Crystal record: IrRh2Co5 (C2221)

This crystal was derived from Rh3Co5 (I-4m2) by replacing 33.3% of the Rh by Ir in an ordered pattern.

Method
Structure relaxed by r2SCAN in the program VASP. Relaxed separately: PBEsol (VASP) and the machine-learned potential PET-OMat-S.

Computing times, on virtual CPUs of a shared Intel Xeon server
Method | k-points | One run
r2SCAN (VASP) | 6×6×6 | 12 min on 16 CPUs
PBEsol (VASP) | 6×6×6 | 4 min on 16 CPUs
PET-OMat-S | n/a | under 1 s on 1 CPU
One run is the wall time to compute the 16-atom cell from scratch, at fixed geometry with those k-points, plus any analysis of its bands, orbitals and charges, which differs between methods.

r2SCAN tends to overstate a metal's moments. The spins were started parallel, and another order may lie lower.

Properties
Property | Method and value
Formation energy (eV/atom) | r2SCAN gives −0.003, PBEsol gives 0.058, PET-OMat-S gives 0.054
Spin moment per atom (μB) | r2SCAN gives 1.61, PBEsol gives 1.02
Volume per atom (Å³) | r2SCAN gives 12.41, PBEsol gives 11.69, PET-OMat-S gives 12.18
Bulk modulus (GPa) | PET-OMat-S gives 96

It has no band gap in r2SCAN, and the states at the Fermi level are mainly Co d and Rh d.

Stability
At 0 K, PET-OMat-S finds no imaginary vibration in a supercell of 64 atoms. Its r2SCAN energy of mixing from Rh3Co5 and Ir3Co5 in the I-4m2 structure is −5 meV/atom.

Structure
The crystal is orthorhombic (C2221). Its primitive cell in fractional coordinates:
a, b, c = 5.165, 5.164, 7.881 Å; α, β, γ = 109.12°, 90°, 90°
Co 0 0.0015 0
Co 0.5 0.4985 0
Co 0 0.2484 0.4982
Co 0.5 0.7498 0.4982
Co 0.5 0.2516 0.5018
Co 0 0.7502 0.5018
Co 0.75 0.8801 0.2602
Co 0.25 0.3801 0.2602
Co 0.75 0.1199 0.7398
Co 0.25 0.6199 0.7398
Rh 0 0.5009 0
Rh 0.5 0.9991 0
Rh 0.75 0.3791 0.2582
Rh 0.25 0.1209 0.7418
Ir 0.25 0.879 0.258
Ir 0.75 0.621 0.742